Relaxed structures: Mg3Au4Sn

In Mg3Au4Sn, one Sn atom in 4 was replaced by Ga or Sb. All runs used one cell of 32 atoms, in which the atoms and the lattice relaxed.

Mg3Au4Sn (Im-3m), relaxed in PBEsol:
{"group": "Im-3m", "cell": {"a": 6.623}, "sites": [["Au", "8c", 0.25, 0.25, 0.25], ["Mg", "6b", 0, 0, 0.5], ["Sn", "2a", 0, 0, 0]]}

Mg3Au4Sn (Im-3m), relaxed in r2SCAN+SOC:
{"group": "Im-3m", "cell": {"a": 6.634}, "sites": [["Au", "8c", 0.25, 0.25, 0.25], ["Mg", "6b", 0, 0, 0.5], ["Sn", "2a", 0, 0, 0]]}

Mg3Au4Sn (Im-3m), relaxed in HISS:
{"group": "Im-3m", "cell": {"a": 6.657}, "sites": [["Au", "8c", 0.25, 0.25, 0.25], ["Mg", "6b", 0, 0, 0.5], ["Sn", "2a", 0, 0, 0]]}

Mg3Au4Sn (Im-3m), relaxed in HSE06:
{"group": "Im-3m", "cell": {"a": 6.67}, "sites": [["Au", "8c", 0.25, 0.25, 0.25], ["Mg", "6b", 0, 0, 0.5], ["Sn", "2a", 0, 0, 0]]}

Ga substituting for Sn in Mg3Au4Sn (Im-3m), 1 in 4, relaxed in r2SCAN:
{"group": "Fm-3m", "cell": {"a": 13.241}, "sites": [["Au", "32f", 0.1192, 0.1192, 0.1192], ["Au", "32f", 0.1261, 0.1261, 0.3739], ["Ga", "4a", 0, 0, 0], ["Mg", "24d", 0, 0.25, 0.25], ["Mg", "24e", 0, 0, 0.2508], ["Sn", "4b", 0, 0, 0.5], ["Sn", "8c", 0.25, 0.25, 0.25]]}

Ga substituting for Sn in Mg3Au4Sn (Im-3m), 1 in 4, relaxed in PBEsol:
{"group": "Fm-3m", "cell": {"a": 13.179}, "sites": [["Au", "32f", 0.1195, 0.1195, 0.1195], ["Au", "32f", 0.1259, 0.1259, 0.3741], ["Ga", "4a", 0, 0, 0], ["Mg", "24d", 0, 0.25, 0.25], ["Mg", "24e", 0, 0, 0.2507], ["Sn", "4b", 0, 0, 0.5], ["Sn", "8c", 0.25, 0.25, 0.25]]}

Ga substituting for Sn in Mg3Au4Sn (Im-3m), 1 in 4, relaxed in r2SCAN+SOC:
{"group": "Fm-3m", "cell": {"a": 13.204}, "sites": [["Au", "32f", 0.119, 0.119, 0.119], ["Au", "32f", 0.1261, 0.1261, 0.3739], ["Ga", "4a", 0, 0, 0], ["Mg", "24d", 0, 0.25, 0.25], ["Mg", "24e", 0, 0, 0.251], ["Sn", "4b", 0, 0, 0.5], ["Sn", "8c", 0.25, 0.25, 0.25]]}

Ga substituting for Sn in Mg3Au4Sn (Im-3m), 1 in 4, relaxed in HISS:
{"group": "Fm-3m", "cell": {"a": 13.248}, "sites": [["Au", "32f", 0.1196, 0.1196, 0.1196], ["Au", "32f", 0.1258, 0.1258, 0.3742], ["Ga", "4a", 0, 0, 0], ["Mg", "24d", 0, 0.25, 0.25], ["Mg", "24e", 0, 0, 0.2504], ["Sn", "4b", 0, 0, 0.5], ["Sn", "8c", 0.25, 0.25, 0.25]]}

Ga substituting for Sn in Mg3Au4Sn (Im-3m), 1 in 4, relaxed in HSE06:
{"group": "Fm-3m", "cell": {"a": 13.273}, "sites": [["Au", "32f", 0.1197, 0.1197, 0.1197], ["Au", "32f", 0.1259, 0.1259, 0.3741], ["Ga", "4a", 0, 0, 0], ["Mg", "24d", 0, 0.25, 0.25], ["Mg", "24e", 0, 0, 0.2504], ["Sn", "4b", 0, 0, 0.5], ["Sn", "8c", 0.25, 0.25, 0.25]]}

Sb substituting for Sn in Mg3Au4Sn (Im-3m), 1 in 4, relaxed in r2SCAN:
{"group": "Fm-3m", "cell": {"a": 13.337}, "sites": [["Au", "32f", 0.1244, 0.1244, 0.3756], ["Au", "32f", 0.1268, 0.1268, 0.1268], ["Mg", "24d", 0, 0.25, 0.25], ["Mg", "24e", 0, 0, 0.2492], ["Sb", "4a", 0, 0, 0], ["Sn", "4b", 0, 0, 0.5], ["Sn", "8c", 0.25, 0.25, 0.25]]}

Sb substituting for Sn in Mg3Au4Sn (Im-3m), 1 in 4, relaxed in PBEsol:
{"group": "Fm-3m", "cell": {"a": 13.272}, "sites": [["Au", "32f", 0.1246, 0.1246, 0.3754], ["Au", "32f", 0.1265, 0.1265, 0.1265], ["Mg", "24d", 0, 0.25, 0.25], ["Mg", "24e", 0, 0, 0.2494], ["Sb", "4a", 0, 0, 0], ["Sn", "4b", 0, 0, 0.5], ["Sn", "8c", 0.25, 0.25, 0.25]]}

Sb substituting for Sn in Mg3Au4Sn (Im-3m), 1 in 4, relaxed in r2SCAN+SOC:
{"group": "Fm-3m", "cell": {"a": 13.299}, "sites": [["Au", "32f", 0.1243, 0.1243, 0.3757], ["Au", "32f", 0.127, 0.127, 0.127], ["Mg", "24d", 0, 0.25, 0.25], ["Mg", "24e", 0, 0, 0.2491], ["Sb", "4a", 0, 0, 0], ["Sn", "4b", 0, 0, 0.5], ["Sn", "8c", 0.25, 0.25, 0.25]]}

Sb substituting for Sn in Mg3Au4Sn (Im-3m), 1 in 4, relaxed in HISS:
{"group": "Fm-3m", "cell": {"a": 13.351}, "sites": [["Au", "32f", 0.1244, 0.1244, 0.3756], ["Au", "32f", 0.127, 0.127, 0.127], ["Mg", "24d", 0, 0.25, 0.25], ["Mg", "24e", 0, 0, 0.249], ["Sb", "4a", 0, 0, 0], ["Sn", "4b", 0, 0, 0.5], ["Sn", "8c", 0.25, 0.25, 0.25]]}

Sb substituting for Sn in Mg3Au4Sn (Im-3m), 1 in 4, relaxed in HSE06:
{"group": "Fm-3m", "cell": {"a": 13.37}, "sites": [["Au", "32f", 0.1245, 0.1245, 0.3755], ["Au", "32f", 0.1267, 0.1267, 0.1267], ["Mg", "24d", 0, 0.25, 0.25], ["Mg", "24e", 0, 0, 0.2492], ["Sb", "4a", 0, 0, 0], ["Sn", "4b", 0, 0, 0.5], ["Sn", "8c", 0.25, 0.25, 0.25]]}
